Relaxed structures: Pb7Se2Te5

In Pb7Se2Te5, every Pb atom was replaced by Zn, Cd or Sn. Each began in the structure of Pb7Se2Te5, and the atoms and the lattice relaxed within its symmetry.

Sn7Se2Te5 (C2/m), held on the lattice of Pb7Se2Te5, relaxed in PBEsol:
{"group": "C2/m", "cell": {"a": 14.895, "b": 4.487, "c": 13.453, "beta": 95.92}, "sites": [["Se", "4i", 0.0701, 0, 0.2924], ["Sn", "2c", 0, 0, 0.5], ["Sn", "4i", 0.061, 0.5, 0.78], ["Sn", "4i", 0.1447, 0, 0.0739], ["Sn", "4i", 0.203, 0.5, 0.3551], ["Te", "2b", 0, 0.5, 0], ["Te", "4i", 0.1476, 0.5, 0.5733], ["Te", "4i", 0.2069, 0, 0.8591]]}
